Relaxed structures: MnO2

In MnO2, every Mn atom was replaced by Mo, Sn or Pb. Each began in the structure of MnO2, and the atoms and the lattice relaxed within its symmetry.

MoO2 (I41md), relaxed in PBE (VASP):
{"group": "I4_1md", "cell": {"a": 6.966, "c": 5.565}, "sites": [["Mo", "4a", 0, 0, 0.5269], ["Mo", "4a", 0, 0, 0.981], ["O", "8b", 0, 0.2045, 0.2425], ["O", "8b", 0, 0.2224, 0.7535]]}

MoO2 (P42/mnm), held on the lattice of MnO2, relaxed in PBE (VASP):
{"group": "P4_2/mnm", "cell": {"a": 4.438, "c": 2.871}, "sites": [["Mo", "2a", 0, 0, 0], ["O", "4g", 0.2063, 0.2063, 0.5]]}
